Relaxed structures: BaSrCu3O5

The Ba and Sr atoms of BaSrCu3O5 were arranged in different patterns on the sites that they share. All patterns used one cell of 20 atoms with 4 of these sites, and the atoms and the lattice relaxed.

BaSrCu3O5 (Pm), relaxed in r2SCAN (VASP):
{"group": "Pm", "cell": {"a": 3.948, "b": 3.664, "c": 9.964, "beta": 101.41}, "sites": [["Ba", "1a", 0.8983, 0, 0.7969], ["Cu", "1b", 0.3001, 0.5, 0.5999], ["Cu", "1b", 0.5015, 0.5, 0.0028], ["Cu", "1b", 0.6974, 0.5, 0.3948], ["O", "1b", 0.0048, 0.5, 0.0096], ["O", "1b", 0.2022, 0.5, 0.4044], ["O", "1b", 0.3983, 0.5, 0.797], ["O", "1b", 0.6017, 0.5, 0.2034], ["O", "1b", 0.7933, 0.5, 0.5864], ["Sr", "1a", 0.1024, 0, 0.2049]]}

BaSrCu3O5 (Pm), relaxed in PBEsol (VASP):
{"group": "Pm", "cell": {"a": 3.928, "b": 3.634, "c": 9.907, "beta": 101.42}, "sites": [["Ba", "1a", 0.8986, 0, 0.7971], ["Cu", "1b", 0.3005, 0.5, 0.6007], ["Cu", "1b", 0.5011, 0.5, 0.0022], ["Cu", "1b", 0.697, 0.5, 0.3944], ["O", "1b", 0.0048, 0.5, 0.0096], ["O", "1b", 0.2023, 0.5, 0.4047], ["O", "1b", 0.3988, 0.5, 0.7978], ["O", "1b", 0.6013, 0.5, 0.2025], ["O", "1b", 0.7933, 0.5, 0.5866], ["Sr", "1a", 0.1022, 0, 0.2044]]}

BaSrCu3O5 (C2/m), C2/m order with 100% unlike pairs, relaxed in PBEsol (VASP):
{"group": "C2/m", "cell": {"a": 7.848, "b": 7.292, "c": 9.895, "beta": 101.46}, "sites": [["Ba", "4i", 0.197, 0.5, 0.2939], ["Cu", "4h", 0, 0.2487, 0.5], ["Cu", "8j", 0.0993, 0.2442, 0.8969], ["O", "4f", 0.25, 0.25, 0.5], ["O", "8j", 0.0507, 0.2492, 0.7023], ["O", "8j", 0.148, 0.2353, 0.0911], ["Sr", "4i", 0.2004, 0, 0.2973]]}

BaSrCu3O5 (C2/m), C2/m order with 80% unlike pairs, relaxed in r2SCAN (VASP):
{"group": "C2/m", "cell": {"a": 7.889, "b": 7.356, "c": 9.943, "beta": 101.46}, "sites": [["Ba", "4i", 0.0504, 0, 0.7048], ["Cu", "4f", 0.25, 0.25, 0.5], ["Cu", "8j", 0.1505, 0.2539, 0.1025], ["O", "4h", 0, 0.2692, 0.5], ["O", "8j", 0.1024, 0.2612, 0.9087], ["O", "8j", 0.1993, 0.2503, 0.297], ["Sr", "4i", 0.0513, 0.5, 0.7026]]}

BaSrCu3O5 (C2/m), C2/m order with 80% unlike pairs, relaxed in PBEsol (VASP):
{"group": "C2/m", "cell": {"a": 7.847, "b": 7.292, "c": 9.889, "beta": 101.45}, "sites": [["Ba", "4i", 0.0504, 0, 0.7046], ["Cu", "4f", 0.25, 0.25, 0.5], ["Cu", "8j", 0.1506, 0.2541, 0.1032], ["O", "4h", 0, 0.2685, 0.5], ["O", "8j", 0.1024, 0.2608, 0.9088], ["O", "8j", 0.1995, 0.2502, 0.2977], ["Sr", "4i", 0.0512, 0.5, 0.7021]]}
